Relaxed structures: AgGaS2

The amount of Bi in AgGaS2 was varied, by putting it in place of one Ag atom in cells of 32 and 16 atoms. In each cell the atoms and the lattice relaxed.

AgGaS2 (I-42d), relaxed in r2SCAN+D3(BJ)-ATM:
{"group": "I-42d", "cell": {"a": 5.736, "c": 10.34}, "sites": [["Ag", "4a", 0, 0, 0], ["Ga", "4b", 0, 0, 0.5], ["S", "8d", 0.2113, 0.75, 0.625]]}

AgGaS2 (I-42d), relaxed in revPBE0:
{"group": "I-42d", "cell": {"a": 5.82, "c": 10.496}, "sites": [["Ag", "4a", 0, 0, 0], ["Ga", "4b", 0, 0, 0.5], ["S", "8d", 0.207, 0.75, 0.625]]}

Bi substituting for Ag in AgGaS2 (I-42d), 12.5% Bi, relaxed in r2SCAN (doubtful: the result may have an error that comes from the set-up or the analysis):
32
Lattice="5.9522 -5.9098 -0.0723 -5.787 -5.7442 0.0091 -0.0076 5.7687 -10.2383" pbc="T T T"
Ag 5.862 -0.205 -10.276
Ag -0.413 -0.268 -10.185
S 2.258 -1.141 -9.452
S -4.028 -1.477 -9.024
S -1.436 -4.256 -8.928
S -1.677 1.501 -8.865
Bi -0.005 -2.108 -8.026
Ga 3.198 -0.109 -7.672
Ag 0.106 2.936 -7.66
Ga -2.958 0.017 -7.65
S 1.475 -4.744 -6.522
S 1.478 0.99 -6.541
S 4.473 -1.453 -6.369
S -1.676 -1.168 -6.144
Ag 2.93 -3.198 -5.159
Ga 0.18 -5.965 -5.133
Ga 0.081 -0.107 -5.055
Ag -2.999 -3.173 -5.012
S 4.817 -4.507 -3.919
S -1.046 -4.443 -3.905
S 1.382 -1.551 -3.878
S 1.445 -7.376 -3.848
Ga 0.164 -8.77 -2.583
Ag 3.033 -5.756 -2.567
Ag -2.928 -5.563 -2.615
Ga 0.159 -2.997 -2.584
S -1.53 -7.604 -1.594
S -1.338 -1.732 -1.429
S 1.441 -4.288 -1.205
S -4.363 -4.055 -1.162
Ga 2.974 -2.998 -0.078
Ga -2.75 -2.861 -0.027

Bi substituting for Ag in AgGaS2 (I-42d), 12.5% Bi, relaxed in PBEsol (doubtful: the result may have an error that comes from the set-up or the analysis):
32
Lattice="5.7982 -5.7694 -0.0581 -5.6694 -5.6406 0.0504 0.0319 5.6982 -10.4244" pbc="T T T"
Ag -0.286 -0.157 -10.357
Ag 5.773 -0.09 -10.442
S 2.215 -1.002 -9.635
S -3.987 -1.423 -9.137
S -1.325 -4.125 -9.021
S -1.585 1.499 -9.012
Bi 0.029 -1.95 -8.115
Ga 3.165 -0.075 -7.792
Ga -2.901 0.059 -7.766
Ag 0.138 2.897 -7.777
S 1.425 1.005 -6.658
S 1.372 -4.54 -6.623
S 4.375 -1.457 -6.465
S -1.7 -1.156 -6.213
Ga 0.176 -5.829 -5.189
Ag 2.843 -3.107 -5.244
Ag -2.947 -3.126 -5.095
Ga 0.062 -0.096 -5.133
S 4.625 -4.37 -3.969
S 1.444 -7.218 -3.878
S -1.073 -4.339 -3.937
S 1.39 -1.506 -3.938
Ga 0.134 -8.569 -2.585
Ag 2.974 -5.65 -2.586
Ag -2.845 -5.487 -2.626
Ga 0.157 -2.914 -2.612
S -1.488 -7.379 -1.499
S -1.299 -1.639 -1.412
S 1.419 -4.232 -1.23
S -4.26 -4.033 -1.189
Ga 2.913 -2.931 -0.044
Ga -2.692 -2.815 -0.022

Bi substituting for Ag in AgGaS2 (I-42d), 12.5% Bi, relaxed in r2SCAN+D3(BJ)-ATM (doubtful: the result may have an error that comes from the set-up or the analysis):
32
Lattice="5.9366 -5.893 -0.0886 -5.7576 -5.7135 0.0137 0.0039 5.7346 -10.1571" pbc="T T T"
Ag 5.831 -0.222 -10.2
Ag -0.389 -0.259 -10.135
S 2.277 -1.145 -9.408
S -3.993 -1.471 -8.966
S -1.39 -4.234 -8.842
S -1.64 1.49 -8.787
Bi 0.027 -2.075 -7.951
Ga 3.204 -0.127 -7.621
Ga -2.932 0.013 -7.588
Ag 0.127 2.94 -7.591
S 1.468 -4.729 -6.51
S 1.466 0.96 -6.519
S 4.459 -1.48 -6.321
S -1.678 -1.182 -6.079
Ga 0.196 -5.952 -5.106
Ag 2.911 -3.218 -5.119
Ag -3.004 -3.187 -4.975
Ga 0.086 -0.125 -5.016
S 4.818 -4.495 -3.913
S -1.026 -4.426 -3.892
S 1.471 -7.349 -3.827
S 1.403 -1.549 -3.847
Ga 0.185 -8.734 -2.569
Ag 3.038 -5.715 -2.56
Ag -2.899 -5.517 -2.587
Ga 0.172 -2.987 -2.568
S -1.514 -7.573 -1.598
S -1.33 -1.726 -1.432
S 1.441 -4.284 -1.194
S -4.344 -4.046 -1.137
Ga 2.976 -2.993 -0.078
Ga -2.729 -2.851 -0.024

Bi substituting for Ag in AgGaS2 (I-42d), 12.5% Bi, relaxed in HSE06 (doubtful: the result may have an error that comes from the set-up or the analysis):
32
Lattice="5.9459 -5.9071 -0.0423 -5.8086 -5.7695 0.0107 -0.019 5.8081 -10.3681" pbc="T T T"
Ag 5.892 -0.144 -10.385
Ag -0.424 -0.242 -10.284
S 2.217 -1.119 -9.514
S -4.068 -1.47 -9.108
S -1.507 -4.255 -9.033
S -1.726 1.523 -8.985
Bi -0.065 -2.133 -8.138
Ag 0.086 2.913 -7.766
Ga 3.17 -0.077 -7.746
Ga -2.986 0.033 -7.746
S 1.486 1.03 -6.573
S 1.469 -4.73 -6.542
S 4.478 -1.396 -6.447
S -1.666 -1.136 -6.25
Ga 0.151 -5.947 -5.168
Ag 2.945 -3.135 -5.238
Ag -2.971 -3.125 -5.083
Ga 0.072 -0.081 -5.113
S 1.393 -7.38 -3.877
S 4.79 -4.498 -3.932
S -1.079 -4.444 -3.916
S 1.34 -1.547 -3.921
Ga 0.13 -8.786 -2.6
Ag 3.016 -5.806 -2.569
Ag -2.949 -5.642 -2.63
Ga 0.136 -2.996 -2.6
S -1.542 -7.625 -1.558
S -1.341 -1.73 -1.409
S 1.44 -4.273 -1.221
S -4.37 -4.055 -1.203
Ga 2.96 -2.993 -0.062
Ga -2.773 -2.866 -0.028

Bi substituting for Ag in AgGaS2 (I-42d), 12.5% Bi, relaxed in revPBE0 (doubtful: the result may have an error that comes from the set-up or the analysis):
32
Lattice="6.006 -5.9598 -0.0301 -5.878 -5.8316 -0.006 -0.0392 5.8608 -10.3982" pbc="T T T"
Ag -0.052 5.796 -10.389
Ag -0.533 -0.319 -10.271
S 2.198 -1.17 -9.491
S -1.593 -4.322 -9.102
S -4.115 -1.487 -9.138
S -1.774 1.533 -9.023
Bi -0.109 -2.227 -8.182
Ga 3.176 -0.07 -7.762
Ga -3.022 0.026 -7.775
Ag 0.067 2.928 -7.801
S 1.509 1.054 -6.571
S 1.513 -4.792 -6.529
S 4.527 -1.367 -6.466
S -1.655 -1.133 -6.294
Ga 0.138 -5.992 -5.183
Ag 2.994 -3.14 -5.249
Ag -2.995 -3.127 -5.105
Ga 0.075 -0.069 -5.129
S 1.372 -7.445 -3.889
S -1.093 -4.48 -3.929
S 4.852 -4.542 -3.926
S 1.326 -1.558 -3.932
Ag -3.003 -5.695 -2.661
Ga 0.12 -8.874 -2.614
Ag 3.02 -5.854 -2.572
Ga 0.123 -3.023 -2.607
S -1.585 -7.721 -1.597
S -1.369 -1.755 -1.414
S 1.439 -4.292 -1.222
S -4.423 -4.074 -1.215
Ga 2.974 -3.017 -0.075
Ga -2.808 -2.893 -0.033

Bi substituting for Ag in AgGaS2 (I-42d), 25% Bi, spin-polarized, relaxed in r2SCAN (doubtful: the cells may differ in a second way, such as a distortion that only some of them made, so their differences needn't come from the stated change):
16
Lattice="-2.8797 -2.9198 -5.1541 -2.8797 -2.9198 5.1541 -6.0435 6.1193 0" pbc="T T T"
S -4.667 -1.327 -3.98
S -7.176 1.698 -3.948
Bi -2.951 0.07 -1.754
S -4.294 -4.094 -1.457
S -7.367 -1.606 -1.457
S -4.728 2.024 -1.127
S -7.217 4.235 -1.127
Ag -5.701 -5.67 -0.022
Ga -8.793 -2.714 -0.041
Ag -5.96 -0.03 -0.022
Ga -8.912 3.134 -0.041
S -4.114 -1.453 1.175
S -7.649 1.641 1.206
Ga -2.951 0.07 2.464
Ga -8.852 0.21 2.477
Ag -5.973 3.13 2.498

Bi substituting for Ag in AgGaS2 (I-42d), 25% Bi, spin-polarized, relaxed in PBEsol (doubtful):
16
Lattice="-2.8257 -2.8171 -5.2148 -2.8257 -2.8171 5.2148 -5.9957 5.9687 0" pbc="T T T"
S -7.176 1.706 -4.052
S -4.561 -1.2 -3.949
Bi -2.912 0.084 -1.766
S -4.207 -4.019 -1.468
S -7.268 -1.448 -1.468
S -4.753 1.959 -1.154
S -7.066 4.177 -1.154
Ga -8.78 3.095 -0.069
Ag -5.682 -5.395 0.005
Ag -5.793 -0.072 0.005
S -7.469 1.613 1.163
S -4.088 -1.45 1.266
Ga -8.735 0.251 2.438
Ag -5.91 3.068 2.507
Ga -2.912 0.084 2.551
Ga -5.865 0.224 5.146

Bi substituting for Ag in AgGaS2 (I-42d), 25% Bi, spin-polarized, relaxed in r2SCAN+D3(BJ)-ATM (doubtful: the cells may differ in a second way, such as a distortion that only some of them made, so their differences needn't come from the stated change):
16
Lattice="-2.8656 -2.8926 -5.1317 -2.8656 -2.8926 5.1317 -6.0392 6.0872 0" pbc="T T T"
S -4.647 -1.289 -3.951
S -7.169 1.702 -3.944
Bi -2.943 0.076 -1.738
S -4.271 -4.059 -1.459
S -7.346 -1.575 -1.459
S -4.737 2.006 -1.125
S -7.187 4.232 -1.125
Ga -8.884 3.135 -0.052
Ag -5.673 -5.597 0.003
Ag -5.944 -0.038 0.003
S -4.104 -1.453 1.18
S -7.621 1.644 1.188
Ga -2.943 0.076 2.454
Ga -8.828 0.227 2.457
Ag -5.962 3.119 2.488
Ga -5.906 0.211 5.08
